Relaxed structures: La2IrAgSb2

In La2IrAgSb2, one Ag atom in 4 was replaced by Mg or Pb. All runs used one cell of 24 atoms, in which the atoms and the lattice relaxed.

Mg substituting for Ag in La2IrAgSb2 (R3m), 1 in 4, relaxed in PBE (VASP):
{"group": "R3m", "cell": {"a": 9.453, "c": 26.329}, "sites": [["Ag", "9b", 0.0008, 0.5004, 0.3686], ["Ir", "3a", 0, 0, 0.8618], ["Ir", "9b", 0.0009, 0.5004, 0.8615], ["La", "3a", 0, 0, 0.2455], ["La", "3a", 0, 0, 0.7599], ["La", "9b", 0.0009, 0.5004, 0.2475], ["La", "9b", 0.0093, 0.5046, 0.7611], ["Mg", "3a", 0, 0, 0.37], ["Sb", "3a", 0, 0, 0.0053], ["Sb", "3a", 0, 0, 0.505], ["Sb", "9b", 0.0019, 0.501, 0.0052], ["Sb", "9b", 0.0025, 0.5012, 0.5068]]}

Pb substituting for Ag in La2IrAgSb2 (R3m), 1 in 4, relaxed in PBE (VASP):
{"group": "R3m", "cell": {"a": 9.479, "c": 26.71}, "sites": [["Ag", "9b", 0.1687, 0.3374, 0.7042], ["Ir", "3a", 0, 0, 0.8583], ["Ir", "9b", 0.0017, 0.5008, 0.8623], ["La", "3a", 0, 0, 0.2428], ["La", "3a", 0, 0, 0.7592], ["La", "9b", 0.1668, 0.3336, 0.0965], ["La", "9b", 0.1702, 0.3404, 0.5813], ["Pb", "3a", 0, 0, 0.3655], ["Sb", "3a", 0, 0, 0.0087], ["Sb", "3a", 0, 0, 0.5149], ["Sb", "9b", 0.0013, 0.5006, 0.5057], ["Sb", "9b", 0.1788, 0.3576, 0.3335]]}
